Relaxed structures: GeC

In strained GeC, one Ge atom in 16 (site 2 of 2) was replaced by B, Al or Bi. All runs used one cell of 32 atoms, in which the atoms and the lattice normal to the strained plane relaxed.

B substituting for Ge (site 2 of 2) in GeC (P63mc), under -2% of biaxial strain in the (0001) plane, 1 in 16, relaxed in PBEsol (GPAW):
{"group": "P3m1", "cell": {"a": 6.314, "c": 10.549}, "sites": [["B", "1a", 0, 0, 0.3147], ["C", "1a", 0, 0, 0.4775], ["C", "1a", 0, 0, 0.9971], ["C", "1b", "1/3", "2/3", 0.25], ["C", "1c", "2/3", "1/3", 0.7493], ["C", "3d", 0.166, 0.332, 0.7466], ["C", "3d", 0.3016, 0.1508, 0.2566], ["C", "3d", 0.5, 0.0001, 0.4982], ["C", "3d", 0.5008, 0.0016, 0.0007], ["Ge", "1a", 0, 0, 0.8128], ["Ge", "1b", "1/3", "2/3", 0.0644], ["Ge", "1c", "2/3", "1/3", 0.5628], ["Ge", "3d", 0.0001, 0.5001, 0.8133], ["Ge", "3d", 0.1635, 0.327, 0.5576], ["Ge", "3d", 0.3281, 0.1641, 0.0686], ["Ge", "3d", 0.5011, 0.0022, 0.3129]]}

Al substituting for Ge (site 2 of 2) in GeC (P63mc), under -2% of biaxial strain in the (0001) plane, 1 in 16, spin-polarized, relaxed in PBEsol (GPAW):
{"group": "P3m1", "cell": {"a": 6.314, "c": 10.7}, "sites": [["Al", "1a", 0, 0, 0.3152], ["C", "1a", 0, 0, 0.5002], ["C", "1a", 0, 0, 0.9978], ["C", "1b", "1/3", "2/3", 0.2485], ["C", "1c", "2/3", "1/3", 0.7487], ["C", "3d", 0.0004, 0.5002, 0.4981], ["C", "3d", 0.167, 0.3341, 0.749], ["C", "3d", 0.3349, 0.1674, 0.2475], ["C", "3d", 0.5, 0, 0.9978], ["Ge", "1a", 0, 0, 0.8134], ["Ge", "1b", "1/3", "2/3", 0.0634], ["Ge", "1c", "2/3", "1/3", 0.5629], ["Ge", "3d", 0.0003, 0.5001, 0.8138], ["Ge", "3d", 0.1657, 0.3314, 0.5632], ["Ge", "3d", 0.3339, 0.167, 0.0648], ["Ge", "3d", 0.501, 0.0019, 0.313]]}

Bi substituting for Ge (site 2 of 2) in GeC (P63mc), under -2% of biaxial strain in the (0001) plane, 1 in 16, relaxed in PBEsol (GPAW):
{"group": "P3m1", "cell": {"a": 6.314, "c": 10.863}, "sites": [["Bi", "1a", 0, 0, 0.3208], ["C", "1a", 0, 0, 0.5273], ["C", "1a", 0, 0, 0.9976], ["C", "1b", "1/3", "2/3", 0.2465], ["C", "1c", "2/3", "1/3", 0.7483], ["C", "3d", 0.0014, 0.5007, 0.9958], ["C", "3d", 0.1682, 0.3365, 0.7515], ["C", "3d", 0.3598, 0.1799, 0.2388], ["C", "3d", 0.5001, 0.0002, 0.4973], ["Ge", "1a", 0, 0, 0.8125], ["Ge", "1b", "1/3", "2/3", 0.0611], ["Ge", "1c", "2/3", "1/3", 0.5635], ["Ge", "3d", 0.0003, 0.5002, 0.8145], ["Ge", "3d", 0.1703, 0.3405, 0.5697], ["Ge", "3d", 0.3372, 0.1686, 0.0585], ["Ge", "3d", 0.5, 0, 0.3121]]}
